Relaxed structures: NiPtO4

Sheets with different numbers of (100) layers were taken from layered NiPtO4, stacked as in the bulk. Indices refer to the conventional cell of the ordered crystal (P2/m). On the hexagonal axes of the simpler crystal in which Pt and Ni aren't told apart, (100) is of the type {0001}. Each sheet stands free in vacuum, and its atoms and in-plane lattice relaxed.

A sheet of NiPtO4 (P2/m), 1 layer, relaxed in rev-vdW-DF2 (VASP):
6
Lattice="5.1546 0 0 0 2.9828 0 0 0 14.9334" pbc="T T F"
O 1.809 0 6.537
O 4.211 1.491 6.497
Pt 0.012 0 7.467
Ni 2.589 1.491 7.467
O 3.369 0 8.397
O 0.967 1.491 8.437

A sheet of NiPtO4 (P2/m), 2 layers, relaxed in rev-vdW-DF2 (VASP):
12
Lattice="5.1605 0 0 0 2.9862 0 0 0 19.1512" pbc="T T F"
O 1.801 0 6.514
O 4.207 1.493 6.474
Pt 0.002 0 7.444
Ni 2.583 1.493 7.443
O 3.364 0 8.368
O 0.957 1.493 8.413
O 4.251 1.493 10.738
O 1.844 0 10.783
Pt 0.046 0 11.707
Ni 2.625 1.493 11.708
O 3.407 0 12.637
O 1.001 1.493 12.677
